Relaxed structures: AgCuZnSnTe4

In AgCuZnSnTe4, every Zn atom was replaced by Mg, Ni or Cd. Each began in the structure of AgCuZnSnTe4, and the atoms and the lattice relaxed within its symmetry.

AgCuZnSnTe4 (I-4), relaxed in r2SCAN0 (our DFT code):
{"group": "I-4", "cell": {"a": 6.196, "c": 12.559}, "sites": [["Ag", "2a", 0, 0, 0], ["Cu", "2b", 0, 0, 0.5], ["Sn", "2c", 0, 0.5, 0.25], ["Te", "8g", 0.2306, 0.2443, 0.6218], ["Zn", "2d", 0, 0.5, 0.75]]}

AgCuZnSnTe4 (I-4), relaxed in LDA (CP2K):
{"group": "I-4", "cell": {"a": 6.149, "c": 12.295}, "sites": [["Ag", "2a", 0, 0, 0], ["Cu", "2b", 0, 0, 0.5], ["Sn", "2c", 0, 0.5, 0.25], ["Te", "8g", 0.2266, 0.2479, 0.6186], ["Zn", "2d", 0, 0.5, 0.75]]}

AgCuMgSnTe4 (I-4), relaxed in PBEsol (our DFT code):
{"group": "I-4", "cell": {"a": 6.321, "c": 12.387}, "sites": [["Ag", "2a", 0, 0, 0], ["Cu", "2b", 0, 0, 0.5], ["Mg", "2d", 0, 0.5, 0.75], ["Sn", "2c", 0, 0.5, 0.25], ["Te", "8g", 0.2361, 0.7622, 0.3865]]}

AgCuNiSnTe4 (I-4), relaxed in PBEsol (our DFT code):
{"group": "I-4", "cell": {"a": 6.066, "c": 12.06}, "sites": [["Ag", "2a", 0, 0, 0], ["Cu", "2b", 0, 0, 0.5], ["Ni", "2d", 0, 0.5, 0.75], ["Sn", "2c", 0, 0.5, 0.25], ["Te", "8g", 0.2078, 0.2648, 0.6227]]}

AgCuCdSnTe4 (I-4), relaxed in PBEsol (our DFT code):
{"group": "I-4", "cell": {"a": 6.329, "c": 12.402}, "sites": [["Ag", "2a", 0, 0, 0], ["Cd", "2d", 0, 0.5, 0.75], ["Cu", "2b", 0, 0, 0.5], ["Sn", "2c", 0, 0.5, 0.25], ["Te", "8g", 0.2355, 0.7613, 0.3874]]}

AgCuCdSnTe4 (I-4), relaxed in r2SCAN0 (our DFT code):
{"group": "I-4", "cell": {"a": 6.359, "c": 12.556}, "sites": [["Ag", "2a", 0, 0, 0], ["Cd", "2d", 0, 0.5, 0.75], ["Cu", "2b", 0, 0, 0.5], ["Sn", "2c", 0, 0.5, 0.25], ["Te", "8g", 0.2318, 0.7573, 0.383]]}

AgCuCdSnTe4 (I-4), relaxed in LDA (CP2K):
{"group": "I-4", "cell": {"a": 6.287, "c": 12.377}, "sites": [["Ag", "2a", 0, 0, 0], ["Cd", "2d", 0, 0.5, 0.75], ["Cu", "2b", 0, 0, 0.5], ["Sn", "2c", 0, 0.5, 0.25], ["Te", "8g", 0.2348, 0.7602, 0.3867]]}

AgCuCdSnTe4 (I-4), held on the lattice of AgCuZnSnTe4, relaxed in r2SCAN (our DFT code):
{"group": "I-4", "cell": {"a": 6.235, "c": 12.496}, "sites": [["Ag", "2a", 0, 0, 0], ["Cd", "2d", 0, 0.5, 0.75], ["Cu", "2b", 0, 0, 0.5], ["Sn", "2c", 0, 0.5, 0.25], ["Te", "8g", 0.2339, 0.761, 0.3857]]}

AgCuCdSnTe4 (I-4), held on the lattice of AgCuZnSnTe4, relaxed in PBEsol (our DFT code):
{"group": "I-4", "cell": {"a": 6.191, "c": 12.324}, "sites": [["Ag", "2a", 0, 0, 0], ["Cd", "2d", 0, 0.5, 0.75], ["Cu", "2b", 0, 0, 0.5], ["Sn", "2c", 0, 0.5, 0.25], ["Te", "8g", 0.2364, 0.7622, 0.3873]]}
